Magnetic moments of Fe2VSi2 (Pbcm)

The starting structure is that of Fe2HfSi2 (Pbcm), with Hf replaced by V.

VASP relaxed the atoms and the lattice in PBE, with PBE PAW potentials (Si, V_pv, Fe_pv), a 520 eV cutoff, Gaussian smearing of 0.1 eV and 4×4×6 k-points along the computed cell's own vectors. The spins are collinear and spin–orbit coupling is left out, so no moment has an orbital part. An atom's moment is the part within a sphere round it, so the atoms' moments needn't add up to the cell's. In a test, such moments on V to Ni lay typically 0.2 to 0.4 μB from measured ordered moments. In a test, a search of spin orders like the one below ended with antiparallel spins for three in four known antiferromagnets, and with parallel ones for seven in eight ferromagnets.

Computing times, on virtual CPUs of a shared server
Method | k-points | Work | Runs | Total CPU time
PBE (VASP) | 4×4×6 | 1 cell of 20 atoms, relaxed | 5 | 4.4 h
A total includes any relaxation, mostly from another method's geometry, and further runs for band edges, spin states, other properties or references, whose cells and meshes can differ.

The PBE formation energy is against the pure elements, each relaxed by the same method, and has no fitted corrections. In a test on known compounds, such values lay typically 0.05 eV per atom from measured enthalpies, and over 0.18 in one case of ten. It doesn't show whether the crystal is stable against other compounds.

The crystal is orthorhombic (Pbcm). Its 20-atom cell in extended XYZ format, in Å:
20
Lattice="7.0953 0 0 0 7.0108 0 0 0 4.793" pbc="T T T"
Si 4.093 3.84 3.595
Si 3.003 3.171 1.198
Si 3.003 0.335 3.595
Si 4.093 6.676 1.198
Si 0.284 5.258 0
Si 6.811 1.753 2.396
Si 6.811 1.753 0
Si 0.284 5.258 2.396
V 5.239 6.192 3.595
V 1.856 0.819 1.198
V 1.856 2.687 3.595
V 5.239 4.324 1.198
Fe 6.302 3.595 3.595
Fe 0.794 3.415 1.198
Fe 0.794 0.09 3.595
Fe 6.302 6.921 1.198
Fe 2.673 5.258 0
Fe 4.423 1.753 2.396
Fe 4.423 1.753 0
Fe 2.673 5.258 2.396

Spin moments in μB, in the same order of atoms:
PBE: −0.04 −0.04 −0.04 −0.04 −0.03 −0.03 −0.03 −0.03 0.83 0.83 0.83 0.83 0.39 0.39 0.39 0.39 1.48 1.48 1.48 1.48

Net spin moment of the 20-atom cell: PBE gives 10.61 μB
Formation energy: PBE gives −0.446 eV/atom
Volume: PBE gives 11.92 Å³ per atom

In PBE the state given has parallel spins, and no gap or one of under 0.1 eV. Its spins started with sizes of 2.5 μB on V and 3 μB on Fe. The crystal was first relaxed from a start with parallel spins, and two other patterns of signs were then tried at that geometry. The first state is the one given. The nearest other had parallel spins, with a net moment of 5.43 μB for this cell, and lay 42 meV per atom of Fe or V above it. An order that wasn't tried may lie lower. The relaxation kept the symmetry of the atoms and their starting spins. Any distortions of under 0.02 Å were then averaged out.